RhPtCu2Al8 (C222)

This crystal was built from IrPtCu2Al8 (C222; itself made from Al2Cu by substitution) by replacing Ir by Rh.

PBE: plane-wave DFT (VASP), gave the structure
MACE-MPA-0: machine-learned potential, relaxed for itself

Computing times, on virtual CPUs of a shared server
Method | k-points | One run
PBE (VASP) | 7×7×4 | 2.8 min on 2 CPUs
MACE-MPA-0 | n/a | under 1 s on 1 CPU
One run is the wall time to compute the 12-atom cell from scratch, at fixed geometry with those k-points, plus any analysis of its bands, orbitals and charges, which differs between methods.

The density of states is a broadened average over interpolated bands, and can be 20% or more from the value at the Fermi level itself.

data_RhPtCu2Al8
_symmetry_space_group_name_H-M 'C222'
_symmetry_Int_Tables_number 21
_cell_length_a 4.988
_cell_length_b 8.664
_cell_length_c 8.595
_cell_angle_alpha 90
_cell_angle_beta 90
_cell_angle_gamma 90
loop_
_atom_site_label
_atom_site_fract_x
_atom_site_fract_y
_atom_site_fract_z
Al1 0.2449 0.0913 0.2464
Al2 0.25 0.25 0.5939
Al3 0.25 0.75 0.0863
Cu1 0 0.5 0
Cu2 0 0 0.5
Rh1 0 0 0
Pt1 0 0.5 0.5

Method | Formation energy (eV/atom) | Volume per atom (Å³) | Bulk modulus (GPa) | Density of states within 0.4 eV of E_F (states/eV per atom)
PBE | −0.440 | 15.48 | n/a | 0.40
MACE-MPA-0 | −0.480 | 15.42 | 140 | n/a

It has no band gap in PBE.

At 0 K, MACE-MPA-0 finds no imaginary vibration in a supercell of 48 atoms.